Crystal record: Sr4La2AlInO2 (I4/mmm)

This crystal was built from Ca2LaAlO (P4/mmm) by replacing 50% of the Al by In in an ordered pattern, then replacing Ca by Sr.

Method
The geometry is from r2SCAN (500 eV cutoff) under symmetry constraints. Values from the hybrid HSE06 and PBEsol follow a separate relaxation.

Computing times, on virtual CPUs of a shared AMD EPYC server
Method | k-points | One run
r2SCAN | 6×6×6 | 58 s on 1 CPU
PBEsol | 6×6×6 | 26 s on 1 CPU
r2SCAN (second run) | 6×6×6 | 38 s on 1 CPU
HSE06 | 6×6×6 | 2.1 min on 8 CPUs
HISS | 6×6×6 | 2.3 min on 8 CPUs
One run is the wall time to compute the 10-atom cell from scratch, at fixed geometry with those k-points, plus any analysis of its bands, orbitals and charges, which differs between methods.

A machine-learned potential finds that this structure, once disturbed, distorts and gains at least 8 meV per atom. HSE06 tends to make a metal's bands too wide and its moments too large, so a GGA is often nearer to measurement. The density of states is a broadened average over interpolated bands, and can be 20% or more from the value at the Fermi level itself.

Structure
The crystal is tetragonal (I4/mmm). Its primitive cell in fractional coordinates:
a, b, c = 7.24, 7.24, 7.269 Å; α, β, γ = 119.87°, 119.87°, 90°
O 0.25 0.25 0.5
O 0.75 0.75 0.5
In 0 0.5 0
Al 0.5 0 0
Sr 0.5 0 0.5
Sr 0 0.5 0.5
Sr 0 0 0.5
Sr 0.5 0.5 0.5
La 0 0 0
La 0.5 0.5 0

Properties
Formation energy (eV/atom): r2SCAN gives −1.421, HSE06 gives −1.315, PBEsol gives −1.296
Volume per atom (Å³): r2SCAN gives 27.05, HSE06 gives 27.04, PBEsol gives 26.05
Bulk modulus (GPa): HSE06 gives 52, PBEsol gives 53
Density of states at E_F (states/eV per atom): r2SCAN gives 0.20, HSE06 gives 0.13, PBEsol gives 0.44
Shear modulus (GPa): HSE06 gives 38, PBEsol gives 36
Debye temperature from elasticity (K): HSE06 gives 306, PBEsol gives 296

It has no band gap in r2SCAN. It has none in HSE06 or HISS either.

Stability
At 0 K, r2SCAN finds it unstable, with imaginary vibration at the zone centre (down to 33i cm⁻¹).